Relaxed structures: HfNi2Si2

Biaxial strain was applied to HfNi2Si2 in the (001) plane. Positive strain is tensile. The atoms and the rest of the lattice relaxed, so that the only stress is the imposed one.

HfNi2Si2 (I4/mmm), -2.4% biaxial strain in the (001) plane, relaxed in PBE (VASP):
{"group": "I4/mmm", "cell": {"a": 3.663, "c": 9.932}, "sites": [["Hf", "2a", 0, 0, 0], ["Ni", "4d", 0, 0.5, 0.25], ["Si", "4e", 0, 0, 0.3838]]}

HfNi2Si2 (I4/mmm), -1.2% biaxial strain in the (001) plane, relaxed in PBE (VASP):
{"group": "I4/mmm", "cell": {"a": 3.708, "c": 9.811}, "sites": [["Hf", "2a", 0, 0, 0], ["Ni", "4d", 0, 0.5, 0.25], ["Si", "4e", 0, 0, 0.3825]]}

HfNi2Si2 (I4/mmm), +1.2% biaxial strain in the (001) plane, relaxed in PBE (VASP):
{"group": "I4/mmm", "cell": {"a": 3.798, "c": 9.565}, "sites": [["Hf", "2a", 0, 0, 0], ["Ni", "4d", 0, 0.5, 0.25], ["Si", "4e", 0, 0, 0.3795]]}

HfNi2Si2 (I4/mmm), +2.4% biaxial strain in the (001) plane, relaxed in PBE (VASP):
{"group": "I4/mmm", "cell": {"a": 3.843, "c": 9.446}, "sites": [["Hf", "2a", 0, 0, 0], ["Ni", "4d", 0, 0.5, 0.25], ["Si", "4e", 0, 0, 0.3779]]}

HfNi2Si2 (I4/mmm), +2.4% biaxial strain in the (001) plane, other dimensions held, relaxed in PBE (VASP):
{"group": "I4/mmm", "cell": {"a": 3.843, "c": 9.688}, "sites": [["Hf", "2a", 0, 0, 0], ["Ni", "4d", 0, 0.5, 0.25], ["Si", "4e", 0, 0, 0.3792]]}
